Relaxed structures: Cs2MgMnCl6

In Cs2MgMnCl6, one Cl atom in 18 was replaced by Br or Te. All runs used one cell of 30 atoms, in which the atoms and the lattice relaxed.

Cs2MgMnCl6 (I4/mmm), spin-polarized, relaxed in r2SCAN:
{"group": "I4/mmm", "cell": {"a": 7.204, "c": 10.187}, "sites": [["Cl", "4e", 0, 0, 0.2491], ["Cl", "8h", 0.2491, 0.2491, 0], ["Cs", "4d", 0, 0.5, 0.25], ["Mg", "2a", 0, 0, 0], ["Mn", "2b", 0, 0, 0.5]]}

Cs2MgMnCl6 (I4/mmm), spin-polarized, relaxed in PBEsol:
{"group": "I4/mmm", "cell": {"a": 7.116, "c": 10.062}, "sites": [["Cl", "4e", 0, 0, 0.2504], ["Cl", "8h", 0.2496, 0.2496, 0.5], ["Cs", "4d", 0, 0.5, 0.25], ["Mg", "2a", 0, 0, 0], ["Mn", "2b", 0, 0, 0.5]]}

Cs2MgMnCl6 (I4/mmm), spin-polarized, relaxed in r2SCAN+rVV10:
{"group": "I4/mmm", "cell": {"a": 7.15, "c": 10.111}, "sites": [["Cl", "4e", 0, 0, 0.2491], ["Cl", "8h", 0.2491, 0.2491, 0], ["Cs", "4d", 0, 0.5, 0.25], ["Mg", "2a", 0, 0, 0], ["Mn", "2b", 0, 0, 0.5]]}

Cs2MgMnCl6 (started in I4/mmm), spin-polarized, relaxed in HSE06:
{"group": "Fm-3m", "cell": {"a": 10.236}, "sites": [["Cl", "24e", 0, 0, 0.2486], ["Cs", "8c", 0.25, 0.25, 0.25], ["Mg", "4a", 0, 0, 0], ["Mn", "4b", 0, 0, 0.5]]}

Cs2MgMnCl6 (I4/mmm), spin-polarized, relaxed in HSE12:
{"group": "I4/mmm", "cell": {"a": 7.226, "c": 10.22}, "sites": [["Cl", "4e", 0, 0, 0.2484], ["Cl", "8h", 0.2484, 0.2484, 0], ["Cs", "4d", 0, 0.5, 0.25], ["Mg", "2a", 0, 0, 0], ["Mn", "2b", 0, 0, 0.5]]}

Br substituting for Cl in Cs2MgMnCl6 (I4/mmm), 1 in 18, spin-polarized, relaxed in r2SCAN:
30
Lattice="0 -5.0951 -5.0951 0 -5.0951 5.0951 -15.4342 5.0951 0" pbc="T T T"
Cl -5.145 -5.095 -2.539
Cl -0.04 -5.095 -2.549
Cs -12.859 -2.548 -2.548
Cs -7.701 -2.548 -2.548
Cs -2.591 -2.548 -2.548
Cl -10.248 0 -2.531
Cl -5.145 -7.634 0
Cl -0.04 -7.644 0
Br -12.862 -5.095 0
Mn -10.187 -5.095 0
Cl -7.672 -5.095 0
Mg -5.121 -5.095 0
Cl -2.6 -5.095 0
Mn -0.016 -5.095 0
Cl -5.145 -2.556 0
Cl -10.248 -2.531 0
Cl -0.04 -2.546 0
Cl -12.85 0 0
Mg -10.277 0 0
Cl -7.708 0 0
Mn -5.175 0 0
Cl -2.599 0 0
Mg -0.112 0 0
Cl -10.248 2.531 0
Cl -5.145 -5.095 2.539
Cl -0.04 -5.095 2.549
Cs -12.859 -2.548 2.548
Cs -7.701 -2.548 2.548
Cs -2.591 -2.548 2.548
Cl -10.248 0 2.531

Br substituting for Cl in Cs2MgMnCl6 (I4/mmm), 1 in 18, spin-polarized, relaxed in PBEsol:
30
Lattice="0 -5.0339 -5.0339 0 -5.0339 5.0339 -15.243 5.0339 0" pbc="T T T"
Cl -5.082 -5.034 -2.521
Cl -0.036 -5.034 -2.507
Cs -12.701 -2.517 -2.517
Cs -7.606 -2.517 -2.517
Cs -2.558 -2.517 -2.517
Cl -10.122 0 -2.514
Cl -5.082 -7.555 0
Cl -0.036 -7.54 0
Br -12.691 -5.034 0
Mn -10.059 -5.034 0
Cl -7.589 -5.034 0
Mg -5.056 -5.034 0
Cl -2.55 -5.034 0
Mn -0.011 -5.034 0
Cl -10.122 -2.514 0
Cl -5.082 -2.513 0
Cl -0.036 -2.527 0
Cl -12.708 0 0
Mg -10.152 0 0
Cl -7.602 0 0
Mn -5.112 0 0
Cl -2.585 0 0
Mg -0.11 0 0
Cl -10.122 2.514 0
Cl -5.082 -5.034 2.521
Cl -0.036 -5.034 2.507
Cs -12.701 -2.517 2.517
Cs -7.606 -2.517 2.517
Cs -2.558 -2.517 2.517
Cl -10.122 0 2.514

Br substituting for Cl in Cs2MgMnCl6 (I4/mmm), 1 in 18, spin-polarized, relaxed in r2SCAN+rVV10:
30
Lattice="0 -5.0575 -5.0575 0 -5.0575 5.0575 -15.3123 5.0575 0" pbc="T T T"
Cl -5.104 -5.057 -2.52
Cl -0.038 -5.057 -2.532
Cs -12.758 -2.529 -2.529
Cs -7.64 -2.529 -2.529
Cs -2.57 -2.529 -2.529
Cl -10.169 0 -2.513
Cl -5.104 -7.577 0
Cl -0.038 -7.589 0
Br -12.761 -5.057 0
Mn -10.108 -5.057 0
Cl -7.61 -5.057 0
Mg -5.08 -5.057 0
Cl -2.576 -5.057 0
Mn -0.012 -5.057 0
Cl -10.169 -2.513 0
Cl -5.104 -2.538 0
Cl -0.038 -2.526 0
Cl -12.75 0 0
Mg -10.196 0 0
Cl -7.65 0 0
Mn -5.133 0 0
Cl -2.581 0 0
Mg -0.108 0 0
Cl -10.169 2.513 0
Cl -5.104 -5.057 2.52
Cl -0.038 -5.057 2.532
Cs -12.758 -2.529 2.529
Cs -7.64 -2.529 2.529
Cs -2.57 -2.529 2.529
Cl -10.169 0 2.513

Br substituting for Cl in Cs2MgMnCl6 (I4/mmm), 1 in 18, spin-polarized, relaxed in HSE06:
30
Lattice="0 -5.1179 -5.1179 0 -5.1179 5.1179 -15.5239 5.1179 0" pbc="T T T"
Cl -0.041 -5.118 -2.565
Cs -12.933 -2.559 -2.559
Cs -7.746 -2.559 -2.559
Cs -2.606 -2.559 -2.559
Cl -5.174 -5.118 -2.545
Cl -10.306 0 -2.537
Cl -5.174 -7.663 0
Cl -0.041 -7.683 0
Br -12.942 -5.118 0
Mn -10.245 -5.118 0
Cl -7.712 -5.118 0
Mg -5.15 -5.118 0
Cl -2.623 -5.118 0
Mn -0.019 -5.118 0
Cl -5.174 -2.573 0
Cl -0.041 -2.553 0
Cl -10.306 -2.537 0
Cl -12.918 0 0
Mg -10.337 0 0
Cl -7.756 0 0
Mn -5.208 0 0
Cl -2.607 0 0
Mg -0.116 0 0
Cl -10.306 2.537 0
Cl -5.174 -5.118 2.545
Cl -10.306 0 2.537
Cl -0.041 -5.118 2.565
Cs -12.933 -2.559 2.559
Cs -7.746 -2.559 2.559
Cs -2.606 -2.559 2.559

Br substituting for Cl in Cs2MgMnCl6 (I4/mmm), 1 in 18, spin-polarized, relaxed in HSE12:
30
Lattice="0 -5.1093 -5.1093 0 -5.1093 5.1093 -15.499 5.1093 0" pbc="T T T"
Cl -0.042 -5.109 -2.563
Cs -12.912 -2.555 -2.555
Cs -7.733 -2.555 -2.555
Cs -2.602 -2.555 -2.555
Cl -5.166 -5.109 -2.539
Cl -10.289 0 -2.531
Cl -0.042 -7.672 0
Cl -5.166 -7.648 0
Br -12.924 -5.109 0
Mn -10.228 -5.109 0
Cl -7.696 -5.109 0
Mg -5.142 -5.109 0
Cl -2.621 -5.109 0
Mn -0.019 -5.109 0
Cl -5.166 -2.571 0
Cl -10.289 -2.531 0
Cl -0.042 -2.546 0
Cl -12.894 0 0
Mg -10.321 0 0
Cl -7.747 0 0
Mn -5.199 0 0
Cl -2.601 0 0
Mg -0.116 0 0
Cl -10.289 2.531 0
Cl -5.166 -5.109 2.539
Cl -10.289 0 2.531
Cl -0.042 -5.109 2.563
Cs -12.912 -2.555 2.555
Cs -7.733 -2.555 2.555
Cs -2.602 -2.555 2.555

Te substituting for Cl in Cs2MgMnCl6 (I4/mmm), 1 in 18, spin-polarized, relaxed in r2SCAN (doubtful: the run may have ended in a false, metastable or unconverged electronic or spin state):
30
Lattice="0 -5.1154 -5.1154 0 -5.1154 5.1154 -15.6123 5.1154 0" pbc="T T T"
Cs -13.005 -2.558 -2.558
Cs -7.765 -2.558 -2.558
Cs -2.651 -2.558 -2.558
Cl -5.204 -5.115 -2.549
Cl -0.094 -5.115 -2.543
Cl -10.313 0 -2.519
Cl -5.204 -7.664 0
Cl -0.094 -7.658 0
Te -12.989 -5.115 0
Mn -10.193 -5.115 0
Cl -7.718 -5.115 0
Mg -5.16 -5.115 0
Cl -2.659 -5.115 0
Mn -0.045 -5.115 0
Cl -5.204 -2.567 0
Cl -0.094 -2.573 0
Cl -10.313 -2.519 0
Cl -13.004 0 0
Mg -10.367 0 0
Cl -7.763 0 0
Mn -5.261 0 0
Cl -2.673 0 0
Mg -0.229 0 0
Cl -10.313 2.519 0
Cl -5.204 -5.115 2.549
Cl -0.094 -5.115 2.543
Cl -10.313 0 2.519
Cs -13.005 -2.558 2.558
Cs -7.765 -2.558 2.558
Cs -2.651 -2.558 2.558

Te substituting for Cl in Cs2MgMnCl6 (I4/mmm), 1 in 18, spin-polarized, relaxed in PBEsol:
30
Lattice="0 -5.0395 -5.0395 0 -5.0395 5.0395 -15.3669 5.0395 0" pbc="T T T"
Cl -5.127 -5.039 -2.52
Cl -0.061 -5.039 -2.487
Cs -12.775 -2.52 -2.52
Cs -7.654 -2.52 -2.52
Cs -2.605 -2.52 -2.52
Cl -10.13 0 -2.503
Cl -5.127 -7.56 0
Cl -0.061 -7.527 0
Te -12.741 -5.039 0
Mn -10.136 -5.039 0
Cl -7.673 -5.039 0
Mg -5.116 -5.039 0
Cl -2.604 -5.039 0
Mn -0.063 -5.039 0
Cl -0.061 -2.552 0
Cl -10.13 -2.503 0
Cl -5.127 -2.519 0
Cl -12.799 0 0
Mg -10.234 0 0
Cl -7.634 0 0
Mn -5.196 0 0
Cl -2.646 0 0
Mg -0.218 0 0
Cl -10.13 2.503 0
Cl -5.127 -5.039 2.52
Cl -0.061 -5.039 2.487
Cs -12.775 -2.52 2.52
Cs -7.654 -2.52 2.52
Cs -2.605 -2.52 2.52
Cl -10.13 0 2.503

Te substituting for Cl in Cs2MgMnCl6 (I4/mmm), 1 in 18, spin-polarized, relaxed in r2SCAN+rVV10 (doubtful: the run may have ended in a false, metastable or unconverged electronic or spin state):
30
Lattice="0 -5.0762 -5.0762 0 -5.0762 5.0762 -15.4906 5.0762 0" pbc="T T T"
Cl -5.163 -5.076 -2.529
Cl -0.092 -5.076 -2.524
Cs -12.905 -2.538 -2.538
Cs -7.705 -2.538 -2.538
Cs -2.629 -2.538 -2.538
Cl -10.236 0 -2.502
Cl -5.163 -7.606 0
Cl -0.092 -7.6 0
Te -12.89 -5.076 0
Mn -10.113 -5.076 0
Cl -7.653 -5.076 0
Mg -5.118 -5.076 0
Cl -2.633 -5.076 0
Mn -0.04 -5.076 0
Cl -0.092 -2.552 0
Cl -10.236 -2.502 0
Cl -5.163 -2.547 0
Cl -12.901 0 0
Mg -10.289 0 0
Cl -7.709 0 0
Mn -5.219 0 0
Cl -2.657 0 0
Mg -0.225 0 0
Cl -10.236 2.502 0
Cl -5.163 -5.076 2.529
Cl -0.092 -5.076 2.524
Cs -12.905 -2.538 2.538
Cs -7.705 -2.538 2.538
Cs -2.629 -2.538 2.538
Cl -10.236 0 2.502
